SrIn8 (I4/mmm)

The starting structure is a calculated one from the Alexandria database (agm003267071).

Method
The geometry is from r2SCAN (our DFT code, 500 eV cutoff) under symmetry constraints. Values from PBEsol (our DFT code) and the machine-learned potential PET-OMAD-S follow a separate relaxation.

Computing times, on virtual CPUs of a shared Intel Xeon server
Method | k-points | One run
r2SCAN (our DFT code) | 7×7×7 | 81 s on 1 CPU
r2SCAN (VASP) | 7×7×7 | not given
PBEsol (our DFT code) | 7×7×7 | 56 s on 1 CPU
r2SCAN+D4 (our DFT code) | 7×7×7 | 1.7 min on 1 CPU
HSE06 (our DFT code) | 7×7×7 | 2 min on 12 CPUs
PET-OMAD-S | n/a | under 1 s on 1 CPU
One run is the wall time to compute the 9-atom cell from scratch, at fixed geometry with those k-points, plus any analysis of its bands, orbitals and charges, which differs between methods.

The density of states is a broadened average over interpolated bands, and can be 20% or more from the value at the Fermi level itself.

Structure
Tetragonal, I4/mmm (No. 139), with a = 9.901 Å, c = 5.057 Å
Sr 2a (0, 0, 0)
In 8h (0.321, 0.321, 0), 8i (0, 0.347, 0)

Stability
At 0 K, PBEsol finds no imaginary vibration at the zone centre, though PET-OMAD-S finds almost no stiffness against one strain.

Properties
Property | Method and value
Formation energy (eV/atom) | r2SCAN gives −0.175, PBEsol gives −0.151, PET-OMAD-S gives −0.146
Volume per atom (Å³) | r2SCAN gives 27.54, PBEsol gives 26.58, PET-OMAD-S gives 26.51
Bulk modulus (GPa) | PBEsol gives 40
Density of states at E_F (states/eV per atom) | r2SCAN gives 0.42, PBEsol gives 0.45
Shear modulus (GPa) | PBEsol gives 13
Debye temperature from elasticity (K) | PBEsol gives 154
Highest phonon at Γ (cm⁻¹) | PBEsol gives 124, PET-OMAD-S gives 112

It has no band gap in r2SCAN, and the states at the Fermi level are mainly In p and In s. It has none in HSE06 either.